Crystal record: Si3P4 (P31c)

This crystal was derived from Ge3N4 (P31c) by replacing Ge by Si, then replacing N by P.

Structure relaxed by PBEsol in our DFT code. Also run on that structure: the hybrid HSEsol (our DFT code) and r2SCAN+D3(BJ) (VASP). Relaxed separately: the machine-learned potential PET-OMat-S.

Computing times, on virtual CPUs of a shared Intel Xeon (Granite Rapids) server
Method | k-points | One run
PBEsol (our DFT code) | 3×3×3 | 2.1 min on 1 CPU
r2SCAN+D3(BJ) (VASP) | 3×3×3 | not given
HSEsol (our DFT code) | 2×2×2 | 4.6 min on 1 CPU
PET-OMat-S | n/a | under 1 s on 1 CPU
One run is the wall time to compute the 28-atom cell from scratch, at fixed geometry with those k-points, plus any analysis of its bands, orbitals and charges, which differs between methods.

The HSEsol k-mesh misses a band edge, which was reached by a step of 0.10 eV along the PBEsol bands. The formation energy's elemental references include orthorhombic P.

Band gap (eV): PBEsol gives 0.70, HSEsol gives 1.31, r2SCAN+D3(BJ) gives 0.99
Formation energy (eV/atom): PBEsol gives −0.023, PET-OMat-S gives −0.025
Volume per atom (Å³): PBEsol gives 19.88, PET-OMat-S gives 20.62
Bulk modulus (GPa): PBEsol gives 65, PET-OMat-S gives 63
Harmonic-mean hole mass (m_e): PBEsol gives 1.41
Shear modulus (GPa): PBEsol gives 34, PET-OMat-S gives 35
Debye temperature from elasticity (K): PBEsol gives 454, PET-OMat-S gives 461
Highest TO phonon at Γ (cm⁻¹): PBEsol gives 523, PET-OMat-S gives 513

In PBEsol the gap is nearly direct; the valence edge is mainly P p; the conduction edge is mainly P p, Si p and Si s.

At 0 K, PBEsol finds no imaginary vibration at the zone centre.

Trigonal, P31c (No. 159), with a = 9.602 Å, c = 6.972 Å
P 6c (0.3131, 0.3791, 0.312), 6c (0.3447, 0.0120, 0.477), 2a (0, 0, 0.491), 2b (2/3, 1/3, 0.110)
Si 6c (0.1861, 0.2590, 0.036), 6c (0.5102, 0.0836, 0.225)

Si has 4 P at 2.23 to 2.28 Å.